Relaxed structures: WMoS3Se

In WMoS3Se, one Se atom in 4 was replaced by As or I. All runs used one cell of 24 atoms, in which the atoms and the lattice relaxed.

I substituting for Se in WMoS3Se (P3m1), 1 in 4, relaxed in PBE+D3(BJ):
{"group": "P3m1", "cell": {"a": 6.375, "c": 12.367}, "sites": [["I", "1a", 0, 0, 0.9045], ["Mo", "1a", 0, 0, 0.2532], ["Mo", "3d", 0.0003, 0.5002, 0.2537], ["S", "1a", 0, 0, 0.6161], ["S", "1b", "1/3", "2/3", 0.1275], ["S", "1b", "1/3", "2/3", 0.3795], ["S", "3d", 0.333, 0.1665, 0.3794], ["S", "3d", 0.3347, 0.1674, 0.1279], ["S", "3d", 0.5007, 0.0014, 0.613], ["Se", "3d", 0.0005, 0.5002, 0.8803], ["W", "1b", "1/3", "2/3", 0.7397], ["W", "3d", 0.3373, 0.1686, 0.7388]]}
